Relaxed structures: AgP2

Films of AgP2 with (001) faces were cut to different thicknesses. Each has the bulk's composition, and bare surfaces. The in-plane lattice was held at the bulk's, and all atoms relaxed.

The (001) surface of AgP2 (P21/c), 7.2 Å film, relaxed in PBE:
12
Lattice="5.1162 0 0 0 6.2408 0 0 0 19.5231" pbc="T T F"
P 1.607 3.023 6.735
P 4.773 3.656 7.227
Ag 1.866 0.739 7.576
P 0.305 5.35 8.469
Ag 3 2.964 8.958
P 3.798 0.379 9.275
P 1.24 4.3 10.248
Ag 0.442 1.715 10.566
P 2.863 5.57 11.054
Ag 4.424 3.941 11.947
P 2.215 1.024 12.296
P 4.165 1.657 12.788

The (001) surface of AgP2 (P21/c), 10.9 Å film, relaxed in PBE:
18
Lattice="5.1162 0 0 0 6.2408 0 0 0 23.1478" pbc="T T F"
P 1.823 3.04 6.699
P 4.995 3.636 7.233
Ag 2.014 0.739 7.534
P 0.525 5.332 8.501
Ag 3.266 2.902 8.883
P 3.956 0.331 9.332
P 1.485 4.137 10.159
Ag 0.128 1.904 10.85
P 3.068 5.408 11.013
P 2.048 0.832 12.135
Ag 4.988 4.335 12.298
P 3.632 2.102 12.989
P 1.16 5.908 13.816
Ag 1.85 3.337 14.265
P 4.591 0.907 14.647
Ag 3.103 5.501 15.614
P 0.121 2.604 15.914
P 3.293 3.199 16.449

The (001) surface of AgP2 (P21/c), 14.5 Å film, relaxed in PBE:
24
Lattice="5.1162 0 0 0 6.2408 0 0 0 26.7726" pbc="T T F"
P 1.716 3.048 6.717
P 4.881 3.612 7.257
Ag 1.894 0.747 7.542
P 0.407 5.33 8.491
Ag 3.155 2.889 8.915
P 3.841 0.327 9.338
P 1.36 4.142 10.157
Ag 0.08 1.877 10.826
P 2.951 5.393 11.008
P 1.959 0.803 12.18
Ag 4.83 4.303 12.256
P 3.623 2.025 13.014
P 1.065 5.774 13.759
Ag 2.272 3.496 14.516
P 4.517 0.755 14.593
P 0.393 2.406 15.765
Ag 2.638 5.921 15.946
P 3.918 3.656 16.615
P 1.283 1.231 17.435
Ag 0.597 4.91 17.858
P 2.965 2.469 18.281
Ag 4.452 0.811 19.23
P 2.322 4.187 19.516
P 4.274 4.751 20.056

The (001) surface of AgP2 (P21/c), 18.1 Å film, relaxed in PBE:
30
Lattice="5.1162 0 0 0 6.2408 0 0 0 30.3974" pbc="T T F"
P 1.871 3.042 6.714
P 5.038 3.611 7.255
Ag 2.05 0.742 7.543
P 0.564 5.326 8.495
Ag 3.31 2.889 8.91
P 3.993 0.322 9.338
P 1.517 4.138 10.158
Ag 0.219 1.874 10.827
P 3.104 5.391 11.011
P 2.104 0.804 12.171
Ag 4.995 4.297 12.25
P 3.748 2.043 13.022
P 1.205 5.788 13.759
Ag 2.294 3.469 14.494
P 4.64 0.745 14.58
P 0.476 2.373 15.818
Ag 2.822 5.89 15.903
P 3.911 3.571 16.638
P 1.368 1.075 17.375
Ag 0.121 5.062 18.147
P 3.012 2.314 18.227
P 2.012 3.968 19.386
Ag 4.897 1.244 19.571
P 3.599 5.221 20.239
P 1.123 2.796 21.059
Ag 1.806 0.228 21.488
P 4.553 4.033 21.903
Ag 3.067 2.376 22.854
P 0.079 5.748 23.142
P 3.245 0.076 23.684
